Triclinic Li6Sb2Se3S3 from first principles

This crystal was built from Li3SbS3 (R-3) by replacing 50% of the S by Se in an ordered pattern.

VASP relaxed the cell in PBEsol, with PBE PAW potentials (Li_sv, S, Se, Sb), a 520 eV cutoff, Gaussian smearing of 0.02 eV. That geometry also served for the hybrid HSE03 (VASP). A copy was also relaxed with the machine-learned potential PET-OMat-S.

Computing times, on virtual CPUs of a shared server
Method | k-points | One run
PBEsol (VASP) | 4×4×4 | 5.3 min on 2 CPUs
LAK (VASP) | 4×4×4 | 4.8 min on 4 CPUs
HSE03 (VASP) | 3×3×3 | 5.5 min on 12 CPUs
PET-OMat-S | n/a | under 1 s on 1 CPU
One run is the wall time to compute the 14-atom cell from scratch, at fixed geometry with those k-points, plus any analysis of its bands, orbitals and charges, which differs between methods.

The HSE03 k-mesh misses a band edge, which was reached by a step of 0.08 eV along the PBEsol bands. The formation energy's elemental references include the S8 molecule.

Property | Method and value
Band gap (eV) | PBEsol gives 1.83, HSE03 gives 2.36
Formation energy (eV/atom) | PBEsol gives −0.892, PET-OMat-S gives −0.899
Volume per atom (Å³) | PBEsol gives 20.81, PET-OMat-S gives 22.13
Bulk modulus (GPa) | PET-OMat-S gives 20

In PBEsol the gap is nearly direct; the valence edge is mainly Se p, S p and Sb s.

At 0 K, PET-OMat-S finds no imaginary vibration at the zone centre. Its PBEsol energy of mixing from Li3SbS3 and Li3SbSe3 in the R-3 structure is +4 meV/atom.

The crystal is triclinic (P1). Its primitive cell in fractional coordinates:
a, b, c = 7.704, 7.692, 7.715 Å; α, β, γ = 55.79°, 55.75°, 55.68°
Li 0.0891 0.6967 0.3541
Li 0.3063 0.6372 0.9282
Li 0.382 0.0761 0.6876
Li 0.6457 0.8938 0.3165
Li 0.6716 0.3772 0.1202
Li 0.9055 0.3266 0.6076
Se 0.04 0.4238 0.7701
Se 0.226 0.9484 0.5743
Se 0.5724 0.2307 0.9617
S 0.424 0.7811 0.0434
S 0.7713 0.0318 0.4355
S 0.9633 0.5712 0.2178
Sb 0.1764 0.1766 0.1642
Sb 0.8265 0.8288 0.8188